Computed properties of La3In2Ge (P-3m1)

The starting structure is a calculated one from the Alexandria database (agm005839002).

How was it computed?
Structure relaxed by r2SCAN in the program VASP. Also run on that structure: the hybrid HSE06 (VASP). Relaxed separately: PBEsol (VASP) and the machine-learned potential PET-MAD-S 1.6.

Computing times, on virtual CPUs of a shared Intel Xeon server
Method | k-points | One run
r2SCAN (VASP) | 8×8×5 | 2.1 min on 4 CPUs
PBEsol (VASP) | 8×8×5 | 6.1 min on 1 CPU
HSE06 (VASP) | 8×8×6 | 34 min on 16 CPUs
PET-MAD-S 1.6 | n/a | under 1 s on 1 CPU
One run is the wall time to compute the 6-atom cell from scratch, at fixed geometry with those k-points, plus any analysis of its bands, orbitals and charges, which differs between methods. HSE06 (VASP) takes its exact exchange from every second k-point along each axis.

HSE06 tends to make a metal's bands too wide and its moments too large, so a GGA is often nearer to measurement. The density of states is a broadened average over interpolated bands, and can be 20% or more from the value at the Fermi level itself.

Where are the atoms?
data_La3In2Ge
_symmetry_space_group_name_H-M 'P-3m1'
_symmetry_Int_Tables_number 164
_cell_length_a 5.452
_cell_length_b 5.452
_cell_length_c 6.796
_cell_angle_alpha 90
_cell_angle_beta 90
_cell_angle_gamma 120
loop_
_atom_site_label
_atom_site_fract_x
_atom_site_fract_y
_atom_site_fract_z
Ge1 0 0 0.5
In1 0.6667 0.3333 0.1302
La1 0 0 0
La2 0.3333 0.6667 0.3763

What does the calculation predict?
Formation energy (eV/atom): r2SCAN gives −0.692, PBEsol gives −0.595, PET-MAD-S 1.6 gives −0.683
Volume per atom (Å³): r2SCAN gives 29.16, PBEsol gives 27.84, PET-MAD-S 1.6 gives 28.83
Bulk modulus (GPa): PET-MAD-S 1.6 gives 55
Density of states at E_F (states/eV per atom): r2SCAN gives 0.47, HSE06 gives 0.36, PBEsol gives 0.49

It has no band gap in r2SCAN. It has none in HSE06 either. r2SCAN in the program GPAW has no result, as it didn't converge within the allowed steps.

What is known of its stability?
At 0 K, PET-MAD-S 1.6 finds it unstable, with imaginary vibration in a supercell of 48 atoms (down to 35i cm⁻¹).